Hexagonal MgTiB4 from first principles

The starting structure is that of MgB2 (P6/mmm), with 1/2 of the Mg replaced by Ti in one ordered arrangement.

How was it computed?
Structure relaxed by LDA in the program VASP. Relaxed separately: the machine-learned potential PET-MAD-S 1.6.

Computing times, on virtual CPUs of a shared server
Method | k-points | One run
LDA (VASP) | 14×14×6 | 71 s on 1 CPU
PET-MAD-S 1.6 | n/a | under 1 s on 1 CPU
One run is the wall time to compute the 6-atom cell from scratch, at fixed geometry with those k-points, plus any analysis of its bands, orbitals and charges, which differs between methods.

The density of states is a broadened average over interpolated bands, and can be 20% or more from the value at the Fermi level itself.

What does the calculation predict?
Property | LDA | PET-MAD-S 1.6
Formation energy (eV/atom) | −0.625 | −0.648
Volume per atom (Å³) | 8.76 | 8.92
Bulk modulus (GPa) | 203 | 151
Density of states at E_F (states/eV per atom) | 0.14 | n/a
Shear modulus (GPa) | 163 | 148
Highest phonon at Γ (cm⁻¹) | 907 | 760

It has no band gap in LDA, and the states at the Fermi level are mainly Ti d.

What is known of its stability?
At 0 K, LDA finds no imaginary vibration at the zone centre.

Where are the atoms?
The crystal is hexagonal (P6/mmm). Its primitive cell in POSCAR format:
MgTiB4
1.0
3.0103 0 0
-1.5051 2.607 0
0 0 6.6966
B Mg Ti
4 1 1
Direct
0.6667 0.3333 0.2332
0.3333 0.6667 0.2332
0.6667 0.3333 0.7668
0.3333 0.6667 0.7668
0 0 0.5
0 0 0